Computed properties of MoCoSiGe (Pmm2)

MoCoSiGe was derived from MoRuSiGe (Pmm2; itself made from RuSi by substitution) by replacing Ru by Co.

Method
Structure relaxed by PBE in the program VASP. Relaxed separately: the machine-learned potential PET-OMat-S.

Computing times, on virtual CPUs of a shared server
Method | k-points | One run
PBE (VASP) | 10×7×2 | 2.3 min on 6 CPUs
PET-OMat-S | n/a | under 1 s on 1 CPU
One run is the wall time to compute the 12-atom cell from scratch, at fixed geometry with those k-points, plus any analysis of its bands, orbitals and charges, which differs between methods.

A machine-learned potential finds that this structure, once disturbed, distorts and gains at least 48 meV per atom. The density of states is a broadened average over interpolated bands, and can be 20% or more from the value at the Fermi level itself. The properties listed below are for a state with no moment on Co.

Structure
{"space_group": "Pmm2 (No. 25)", "abc_angstrom": [3.084, 4.183, 12.36], "angles": [90, 90, 90], "sites": [["Si", "1d", 0.5, 0.5, 0.3299], ["Si", "1c", 0.5, 0, 0.5066], ["Si", "1d", 0.5, 0.5, 0.6674], ["Ge", "1d", 0.5, 0.5, 0.0067], ["Ge", "1c", 0.5, 0, 0.1599], ["Ge", "1c", 0.5, 0, 0.8276], ["Mo", "1a", 0, 0, 0.33], ["Mo", "1b", 0, 0.5, 0.5052], ["Mo", "1b", 0, 0.5, 0.832], ["Co", "1a", 0, 0, 0.0092], ["Co", "1b", 0, 0.5, 0.1639], ["Co", "1a", 0, 0, 0.6616]]}

Properties
Property | PBE | PET-OMat-S
Formation energy (eV/atom) | −0.101 | −0.105
Volume per atom (Å³) | 13.29 | 13.32
Bulk modulus (GPa) | n/a | 178
Density of states within 0.4 eV of E_F (states/eV per atom) | 0.76 | n/a

It has no band gap in PBE, and the states at the Fermi level are mainly Co d and Mo d.

Stability
At 0 K, PET-OMat-S finds it unstable, with imaginary vibration in a supercell of 48 atoms (down to 76i cm⁻¹).